Computed properties of Hg3STe2 (P-3m1)

Hg3STe2 was derived from Cd3STe2 (P-3m1; itself made from CdTe by substitution) by replacing Cd by Hg.

Method
PBEsol: plane-wave DFT (Quantum ESPRESSO), gave the structure
MACE-MPA-0: machine-learned potential, relaxed for itself

Computing times, on virtual CPUs of a shared server
Method | k-points | One run
PBEsol (Quantum ESPRESSO) | 10×10×4 | 3.1 min on 2 CPUs
r2SCAN+D3(BJ) (VASP) | 10×10×4 | not given
MACE-MPA-0 | n/a | under 1 s on 1 CPU
One run is the wall time to compute the 6-atom cell from scratch, at fixed geometry with those k-points, plus any analysis of its bands, orbitals and charges, which differs between methods.

A machine-learned potential finds that this structure, once disturbed, distorts and gains at least 148 meV per atom. The density of states is a broadened average over interpolated bands, and can be 20% or more from the value at the Fermi level itself. The formation energy's elemental references include the S8 molecule.

Structure
Trigonal, P-3m1 (No. 164), with a = 4.115 Å, c = 10.150 Å
S 1b (0, 0, 1/2)
Hg 2d (1/3, 2/3, 0.3552), 1a (0, 0, 0)
Te 2d (2/3, 1/3, 0.1750)

Properties
Property | Method and value
Formation energy (eV/atom) | PBEsol gives −0.036, MACE-MPA-0 gives −0.003
Volume per atom (Å³) | PBEsol gives 24.80, MACE-MPA-0 gives 27.01
Density of states at E_F (states/eV per atom) | PBEsol gives 0.49

It has no band gap in PBEsol.

Stability
At 0 K, MACE-MPA-0 finds it unstable, with imaginary vibration at the zone centre (down to 87i cm⁻¹).